Relaxed structures: La3Mg

The outermost plane of La on both faces of a (111) film of La3Mg was replaced by Ti, Ce or Pt. The film has 12 atoms in its cell. They relaxed, at the in-plane lattice that an earlier step gave it.

A (111) film of La3Mg, about 9 Å thick, relaxed in PBEsol (GPAW):
12
Lattice="7.1098 0 0 -3.5549 6.1573 0 0 0 18.8015" pbc="T T F"
La 0 2.096 6.531
La -1.74 5.109 6.531
La 1.74 5.109 6.531
Mg 3.555 2.052 6.615
La 1.777 1.026 9.401
La 5.332 1.026 9.401
Mg 0 4.105 9.401
La 3.555 4.105 9.401
Mg 0 0 12.186
La -1.74 3.1 12.27
La 1.74 3.1 12.27
La 0 6.114 12.27

A (111) film of La3Mg, about 9 Å thick, with Ti for the outermost La, spin-polarized, relaxed in PBEsol (GPAW):
12
Lattice="7.1098 0 0 -3.5549 6.1573 0 0 0 18.7364" pbc="T T F"
Mg 3.555 2.052 6.671
Ti 0 2.615 6.946
Ti -1.291 4.85 6.946
Ti 1.291 4.85 6.946
La 1.777 1.026 9.368
La 5.332 1.026 9.368
Mg 0 4.105 9.368
La 3.555 4.105 9.368
Ti -1.291 3.36 11.791
Ti 1.291 3.36 11.791
Ti 0 5.595 11.791
Mg 0 0 12.065

A (111) film of La3Mg, about 9 Å thick, with Pt for the outermost La, relaxed in PBEsol (GPAW):
12
Lattice="7.1098 0 0 -3.5549 6.1573 0 0 0 18.7364" pbc="T T F"
Mg 3.555 2.052 6.699
Pt 0 2.419 7.492
Pt -1.46 4.948 7.492
Pt 1.46 4.948 7.492
La 1.777 1.026 9.368
La 5.332 1.026 9.368
Mg 0 4.105 9.368
La 3.555 4.105 9.368
Pt -1.46 3.262 11.244
Pt 1.46 3.262 11.244
Pt 0 5.79 11.244
Mg 0 0 12.037
